Nb2WMo3 (Cmm2)

The starting structure is that of Mo (Im-3m), with 1/6 of the Mo replaced by W and 1/3 of the Mo replaced by Nb in one ordered arrangement.

Method
Structure relaxed by PBEsol in the program GPAW. Relaxed separately: the machine-learned potential PET-OMat-S.

Computing times, on virtual CPUs of a shared server
Method | k-points | One run
PBEsol (GPAW) | 15×15×3 | 2.6 min on 4 CPUs
PET-OMat-S | n/a | under 1 s on 1 CPU
One run is the wall time to compute the 6-atom cell from scratch, at fixed geometry with those k-points, plus any analysis of its bands, orbitals and charges, which differs between methods.

The density of states is a broadened average over interpolated bands, and can be 20% or more from the value at the Fermi level itself.

Structure
The crystal is orthorhombic (Cmm2). Its primitive cell in extended XYZ format, in Å:
6
Lattice="1.5831 -2.2504 0 1.5831 2.2504 0 0 0 13.491" pbc="T T T"
Nb 0 0 13.422
Nb 1.583 0 2.341
Mo 0 0 4.603
Mo 1.583 0 6.769
Mo 0 0 8.949
W 1.583 0 11.135

Stability
At 0 K, PET-OMat-S finds no imaginary vibration in a supercell of 24 atoms.

Properties
Formation energy (eV/atom): PBEsol gives −0.039, PET-OMat-S gives −0.026
Volume per atom (Å³): PBEsol gives 16.02, PET-OMat-S gives 16.63
Bulk modulus (GPa): PET-OMat-S gives 226
Density of states at E_F (states/eV per atom): PBEsol gives 0.57

It has no band gap in PBEsol, and the states at the Fermi level are mainly Mo d and Nb d.